Relaxed structures: ZnInSiN3

In ZnInSiN3, a fraction x of the Zn atoms was replaced by Mg. Every composition used one cell of 12 atoms with 2 of these sites, and the atoms and the lattice relaxed.

ZnInSiN3 (Cc), relaxed in PBEsol (VASP):
{"group": "Cc", "cell": {"a": 9.721, "b": 5.626, "c": 5.177, "beta": 90.07}, "sites": [["In", "4a", 0.0018, 0.3237, 0.0107], ["N", "4a", 0.0166, 0.3022, 0.5947], ["N", "4a", 0.1735, 0.1215, 0.17], ["N", "4a", 0.31, 0.3228, 0.6178], ["Si", "4a", 0.1707, 0.1597, 0.5134], ["Zn", "4a", 0.3274, 0.3378, 0.0055]]}

ZnInSiN3 (Cc), relaxed in LDA (SIESTA):
{"group": "Cc", "cell": {"a": 9.646, "b": 5.579, "c": 5.143, "beta": 90.04}, "sites": [["In", "4a", 0.0017, 0.323, 0.0104], ["N", "4a", 0.0158, 0.3018, 0.5944], ["N", "4a", 0.1743, 0.1227, 0.169], ["N", "4a", 0.3102, 0.324, 0.6192], ["Si", "4a", 0.1709, 0.1599, 0.5131], ["Zn", "4a", 0.3271, 0.3376, 0.0059]]}

MgZnIn2Si2N6 (P1), relaxed in PBEsol (VASP):
12
Lattice="4.9011 -2.8349 0.0045 4.9004 2.8337 0.001 0.0028 -0.0032 5.1562" pbc="T T T"
Zn 8.112 -0.924 0.038
In 4.929 -0.994 0.073
Si 1.668 -0.901 0.062
N 5.069 1.122 0.488
N 7.936 1.013 0.579
N 1.7 0.686 0.869
Mg 8.112 0.924 2.65
In 4.914 0.993 2.644
Si 1.675 0.901 2.652
N 5.088 -1.112 3.066
N 7.946 -1.043 3.184
N 1.67 -0.685 3.446

MgZnIn2Si2N6 (P1), relaxed in r2SCAN (GPAW):
12
Lattice="4.9063 -2.8375 0.0032 4.9057 2.8365 0.0002 0.0017 -0.0028 5.1525" pbc="T T T"
Zn 8.122 -0.924 0.037
In 4.933 -0.996 0.075
Si 1.671 -0.903 0.062
N 5.078 1.123 0.485
N 7.943 1.017 0.576
N 1.701 0.684 0.868
Si 1.676 0.902 2.65
Mg 8.12 0.925 2.647
In 4.917 0.995 2.645
N 5.095 -1.114 3.061
N 7.951 -1.044 3.176
N 1.672 -0.683 3.443

MgZnIn2Si2N6 (P1), relaxed in HSE06 (VASP):
12
Lattice="4.904 -2.8341 0.0025 4.904 2.834 0 0.0012 -0.0023 5.1415" pbc="T T T"
Zn 8.118 -0.923 0.039
In 4.932 -0.996 0.073
Si 1.669 -0.901 0.064
N 5.089 1.114 0.487
N 7.942 1.03 0.571
N 1.687 0.678 0.87
Si 1.672 0.9 2.644
Mg 8.116 0.928 2.641
In 4.919 0.995 2.639
N 5.097 -1.111 3.056
N 7.946 -1.046 3.154
N 1.666 -0.679 3.439

MgZnIn2Si2N6 (P1), relaxed in LDA (SIESTA):
12
Lattice="4.8689 -2.8151 0.0045 4.8676 2.8128 0.0014 0.003 -0.0028 5.1282" pbc="T T T"
Zn 8.058 -0.923 0.041
In 4.896 -0.991 0.07
Si 1.658 -0.895 0.061
N 5.028 1.115 0.485
N 7.884 0.997 0.578
N 1.696 0.687 0.862
Si 1.667 0.896 2.638
Mg 8.054 0.917 2.636
In 4.882 0.989 2.627
N 5.051 -1.103 3.048
N 7.897 -1.033 3.175
N 1.66 -0.681 3.426

MgInSiN3 (Cc), relaxed in PBEsol (VASP):
{"group": "Cc", "cell": {"a": 9.884, "b": 5.713, "c": 5.131, "beta": 90.18}, "sites": [["In", "4a", 0.0023, 0.3245, 0.4847], ["Mg", "4a", 0.3276, 0.3337, 0.4852], ["N", "4a", 0.0196, 0.3049, 0.9069], ["N", "4a", 0.17, 0.1189, 0.3332], ["N", "4a", 0.3101, 0.3167, 0.8906], ["Si", "4a", 0.1704, 0.1594, 0.9874]]}

MgInSiN3 (Cc), relaxed in HSE06 (VASP):
{"group": "Cc", "cell": {"a": 9.87, "b": 5.7, "c": 5.116, "beta": 90.13}, "sites": [["In", "4a", 0.0023, 0.3242, 0.4844], ["Mg", "4a", 0.3275, 0.3339, 0.4852], ["N", "4a", 0.0202, 0.3049, 0.9069], ["N", "4a", 0.1698, 0.1184, 0.3327], ["N", "4a", 0.3099, 0.3158, 0.8915], ["Si", "4a", 0.1703, 0.1593, 0.9872]]}

MgInSiN3 (Cc), relaxed in LDA (SIESTA):
{"group": "Cc", "cell": {"a": 9.83, "b": 5.679, "c": 5.11, "beta": 90.17}, "sites": [["In", "4a", 0.0025, 0.324, 0.4855], ["Mg", "4a", 0.3273, 0.3332, 0.4852], ["N", "4a", 0.0193, 0.3052, 0.9069], ["N", "4a", 0.17, 0.1192, 0.3331], ["N", "4a", 0.3104, 0.3171, 0.8901], ["Si", "4a", 0.1705, 0.1594, 0.9873]]}
